Relaxed structures: W2SSe3

In a sheet of W2SSe3, every W atom was replaced by Ti, V, Zr or Re. Each began in the structure of W2SSe3, and the atoms and the in-plane lattice relaxed within its symmetry.

A sheet of Ti2SSe3, relaxed in PBEsol (VASP):
6
Lattice="0 -5.8761 0 3.3943 0 0 0 0 16.3254" pbc="T T F"
Se 1.697 -4.881 6.54
S 0 -1.967 6.7
Ti 1.697 -0.998 8.078
Ti 0 -3.899 8.191
Se 1.697 -4.917 9.777
Se 0 -1.946 9.806

A sheet of V2SSe3, spin-polarized, relaxed in PBEsol (VASP):
6
Lattice="0 -5.5999 0 3.2339 0 0 0 0 16.2913" pbc="T T F"
Se 1.617 -4.671 6.528
S 0 -1.863 6.713
V 0 -3.711 8.124
V 1.617 -0.955 8.124
Se 1.617 -4.667 9.724
Se 0 -1.866 9.775

A sheet of Zr2SSe3, relaxed in PBEsol (VASP):
6
Lattice="0 -6.2625 0 3.6174 0 0 0 0 16.4822" pbc="T T F"
Se 1.809 -5.161 6.578
S 0 -2.129 6.682
Zr 1.809 -1.062 8.083
Zr 0 -4.159 8.359
Se 1.809 -5.282 9.947
Se 0 -2.037 9.919

A sheet of V2SSe3, held on the lattice of W2SSe3, spin-polarized, relaxed in PBEsol (VASP):
6
Lattice="0 -5.6079 0 3.2402 0 0 0 0 16.3918" pbc="T T F"
Se 1.62 -4.677 6.58
S 0 -1.866 6.765
V 0 -3.716 8.174
V 1.62 -0.956 8.174
Se 1.62 -4.674 9.773
Se 0 -1.868 9.825
